Relaxed structures: ZrCl4

In ZrCl4, every Cl atom was replaced by H, F or I. Each began in the structure of ZrCl4, and the atoms and the lattice relaxed within its symmetry.

ZrF4 (Ccce), relaxed in PBE+D3(BJ) (VASP):
{"group": "Ccce", "origin": 2, "cell": {"a": 5.012, "b": 9.969, "c": 4.995}, "sites": [["F", "16i", 0.1838, 0.1396, 0.9361], ["Zr", "4a", 0, 0.25, 0.25]]}
